Relaxed structures: InB3N3P

Hydrostatic pressure was applied to InB3N3P. The atoms and the lattice relaxed at each pressure.

InB3N3P (Amm2), unstable to distortion according to a learned potential, relaxed in PBEsol (GPAW):
{"group": "Amm2", "cell": {"a": 2.596, "b": 7.764, "c": 11.271}, "sites": [["B", "2a", 0, 0, 0.9327], ["B", "4e", 0.5, 0.203, 0.2066], ["In", "2a", 0, 0, 0.5617], ["N", "2b", 0.5, 0, 0.9316], ["N", "4d", 0, 0.2369, 0.673], ["P", "2b", 0.5, 0, 0.3148]]}

InB3N3P (Amm2), at 2 GPa, relaxed in PBEsol (GPAW):
{"group": "Amm2", "cell": {"a": 2.593, "b": 7.692, "c": 10.955}, "sites": [["B", "2a", 0, 0, 0.9323], ["B", "4e", 0.5, 0.2022, 0.2071], ["In", "2a", 0, 0, 0.5604], ["N", "2b", 0.5, 0, 0.9306], ["N", "4d", 0, 0.2381, 0.672], ["P", "2b", 0.5, 0, 0.3185]]}

InB3N3P (Amm2), at 2 GPa, relaxed in r2SCAN (VASP):
{"group": "Amm2", "cell": {"a": 2.585, "b": 7.623, "c": 11.29}, "sites": [["B", "2a", 0, 0, 0.9327], ["B", "4e", 0.5, 0.2029, 0.2073], ["In", "2a", 0, 0, 0.5588], ["N", "2b", 0.5, 0, 0.9316], ["N", "4d", 0, 0.2377, 0.6725], ["P", "2b", 0.5, 0, 0.3173]]}

InB3N3P (Amm2), at 4 GPa, relaxed in PBEsol (GPAW):
{"group": "Amm2", "cell": {"a": 2.595, "b": 8.286, "c": 9.592}, "sites": [["B", "2a", 0, 0, 0.9304], ["B", "4e", 0.5, 0.1993, 0.2048], ["In", "2a", 0, 0, 0.5742], ["N", "2b", 0.5, 0, 0.9274], ["N", "4d", 0, 0.2394, 0.6718], ["P", "2b", 0.5, 0, 0.3148]]}

InB3N3P (Amm2), at 6 GPa, relaxed in PBEsol (GPAW):
{"group": "Amm2", "cell": {"a": 2.593, "b": 8.43, "c": 9.055}, "sites": [["B", "2a", 0, 0, 0.9344], ["B", "4e", 0.5, 0.198, 0.2029], ["In", "2a", 0, 0, 0.5805], ["N", "2b", 0.5, 0, 0.9268], ["N", "4d", 0, 0.2408, 0.6693], ["P", "2b", 0.5, 0, 0.3141]]}

InB3N3P (Amm2), at 6 GPa, relaxed in r2SCAN (VASP):
{"group": "Amm2", "cell": {"a": 2.583, "b": 8.361, "c": 9.452}, "sites": [["B", "2a", 0, 0, 0.9305], ["B", "4e", 0.5, 0.1978, 0.2044], ["In", "2a", 0, 0, 0.5768], ["N", "2b", 0.5, 0, 0.9268], ["N", "4d", 0, 0.2417, 0.6706], ["P", "2b", 0.5, 0, 0.3158]]}
